Computed properties of Sc3SnN (Pm-3m)

This crystal was modelled from Mn3SnC (Pm-3m) by replacing Mn by Sc, then replacing C by N.

The geometry is from PBEsol (VASP, 520 eV cutoff) under symmetry constraints. Values from the machine-learned potential PET-OMat-S follow a separate relaxation.

Computing times, on virtual CPUs of a shared server
Method | k-points | One run
PBEsol (VASP) | 9×9×9 | 41 s on 1 CPU
PET-OMat-S | n/a | under 1 s on 1 CPU
One run is the wall time to compute the 5-atom cell from scratch, at fixed geometry with those k-points, plus any analysis of its bands, orbitals and charges, which differs between methods.

The density of states is a broadened average over interpolated bands, and can be 20% or more from the value at the Fermi level itself.

Cubic, Pm-3m (No. 221), with a = 4.409 Å
N 1b (1/2, 1/2, 1/2)
Sc 3c (0, 1/2, 1/2)
Sn 1a (0, 0, 0)

Property | Method and value
Formation energy (eV/atom) | PBEsol gives −1.307, PET-OMat-S gives −1.193
Volume per atom (Å³) | PBEsol gives 17.14, PET-OMat-S gives 17.79
Bulk modulus (GPa) | PBEsol gives 118, PET-OMat-S gives 103
Density of states at E_F (states/eV per atom) | PBEsol gives 0.57
Shear modulus (GPa) | PBEsol gives 83, PET-OMat-S gives 67
Debye temperature from elasticity (K) | PBEsol gives 512, PET-OMat-S gives 462
Highest phonon at Γ (cm⁻¹) | PBEsol gives 495, PET-OMat-S gives 461

It has no band gap in PBEsol, and the states at the Fermi level are mainly Sc d.

At 0 K, PBEsol finds no imaginary vibration at the zone centre.